Relaxed structures: PtNi3

The outermost plane of Pt on both faces of a (111) film of PtNi3 was replaced by Mn, Fe or Ge. The film has 16 atoms in its cell. They relaxed, at the in-plane lattice that an earlier step gave it.

A (111) film of PtNi3, about 8 Å thick, spin-polarized, relaxed in PBE:
16
Lattice="5.1709 0 0 -2.5854 4.4781 0 0 0 19.333" pbc="T T F"
Pt 2.585 1.493 6.494
Ni 0 1.458 6.557
Ni -1.323 3.749 6.557
Ni 1.323 3.749 6.557
Ni 1.299 0.75 8.617
Ni 3.872 0.75 8.617
Pt 0 2.985 8.631
Ni 2.585 2.978 8.617
Pt 0 0 10.702
Ni 2.585 0.007 10.716
Ni 1.299 2.236 10.716
Ni 3.872 2.236 10.716
Ni 0 1.528 12.776
Pt 2.585 1.493 12.839
Ni -1.262 3.714 12.776
Ni 1.262 3.714 12.776

A (111) film of PtNi3, about 8 Å thick, with Mn for the outermost Pt, spin-polarized, relaxed in PBE:
16
Lattice="5.1709 0 0 -2.5854 4.4781 0 0 0 19.3459" pbc="T T F"
Mn 2.585 1.493 6.48
Ni 0 1.461 6.59
Ni -1.32 3.747 6.59
Ni 1.32 3.747 6.59
Ni 1.307 0.754 8.62
Ni 3.864 0.754 8.62
Pt 0 2.985 8.586
Ni 2.585 2.969 8.62
Ni 2.585 0.016 10.725
Ni 1.307 2.231 10.725
Ni 3.864 2.231 10.725
Pt 0 0 10.76
Ni 0 1.524 12.756
Ni -1.265 3.716 12.756
Ni 1.265 3.716 12.756
Mn 2.585 1.493 12.866

A (111) film of PtNi3, about 8 Å thick, with Fe for the outermost Pt, spin-polarized, relaxed in PBE:
16
Lattice="5.1709 0 0 -2.5854 4.4781 0 0 0 19.3459" pbc="T T F"
Ni 0 1.46 6.586
Fe 2.585 1.493 6.61
Ni -1.321 3.748 6.586
Ni 1.321 3.748 6.586
Ni 1.306 0.754 8.609
Ni 3.865 0.754 8.609
Pt 0 2.985 8.592
Ni 2.585 2.97 8.609
Ni 2.585 0.015 10.737
Ni 1.306 2.231 10.737
Ni 3.865 2.231 10.737
Pt 0 0 10.754
Fe 2.585 1.493 12.736
Ni 0 1.526 12.76
Ni -1.264 3.715 12.76
Ni 1.264 3.715 12.76

A (111) film of PtNi3, about 8 Å thick, with Ge for the outermost Pt, spin-polarized, relaxed in PBE:
16
Lattice="5.1709 0 0 -2.5854 4.4781 0 0 0 19.3459" pbc="T T F"
Ge 2.585 1.493 6.484
Ni 0 1.463 6.581
Ni -1.319 3.747 6.581
Ni 1.319 3.747 6.581
Ni 1.31 0.756 8.61
Ni 3.861 0.756 8.61
Pt 0 2.985 8.618
Ni 2.585 2.966 8.61
Pt 0 0 10.728
Ni 2.585 0.02 10.736
Ni 1.31 2.229 10.736
Ni 3.861 2.229 10.736
Ni 0 1.522 12.764
Ni -1.267 3.717 12.764
Ni 1.267 3.717 12.764
Ge 2.585 1.493 12.862
